Relaxed structures: WMoN

Films of WMoN with (110) faces were cut to different thicknesses. Each has the bulk's composition, and bare surfaces. Indices refer to the conventional cell of the ordered crystal (Imma). The in-plane lattice was held at the bulk's, and all atoms relaxed.

WMoN (Imma), relaxed in PBE:
{"group": "Imma", "cell": {"a": 4.204, "b": 4.25, "c": 8.256}, "sites": [["Mo", "4e", 0, 0.25, 0.3791], ["N", "4e", 0, 0.25, 0.6397], ["W", "4e", 0, 0.25, 0.8968]]}

The (110) surface of WMoN (Imma), 4.5 Å film, relaxed in PBE:
9
Lattice="5.0967 -0.0001 0 -1.5908 4.8421 0 0 0 15.9888" pbc="T T F"
N 0.425 2.453 6.363
Mo 2.073 1.435 6.643
W 3.886 3.428 6.72
Mo 4.659 1.209 7.994
W 1.356 3.601 7.994
N -0.345 4.833 7.994
W 2.31 1.252 9.269
Mo 3.637 3.596 9.345
N 3.747 0.002 9.626

The (110) surface of WMoN (Imma), 6.0 Å film, relaxed in PBE:
12
Lattice="5.0967 -0.0001 0 -1.5908 4.8421 0 0 0 17.4833" pbc="T T F"
N 0.485 2.456 6.276
Mo 2.029 1.345 6.663
W -1.106 3.43 6.738
Mo 4.66 1.209 7.966
W 1.403 3.532 7.999
N -0.294 4.814 8.002
W 2.065 1.257 9.484
Mo 3.904 3.58 9.517
N 2.171 4.817 9.481
W 4.574 1.36 10.745
Mo 1.438 3.444 10.821
N 2.983 2.333 11.208

The (110) surface of WMoN (Imma), 7.5 Å film, relaxed in PBE:
15
Lattice="5.0967 -0.0001 0 -1.5908 4.8421 0 0 0 18.9777" pbc="T T F"
N 0.471 2.493 6.272
Mo 2.02 1.385 6.635
W 3.957 3.42 6.699
Mo 4.638 1.227 8.004
W 1.368 3.526 8.046
N -0.307 4.831 7.966
N 3.737 0.012 9.489
W 1.975 1.287 9.489
Mo 3.923 3.567 9.489
W -0.342 1.166 10.932
N 2.993 2.349 11.012
Mo 1.272 3.619 10.973
Mo 1.897 1.214 12.343
W -1.023 3.581 12.278
N 0.36 2.34 12.706
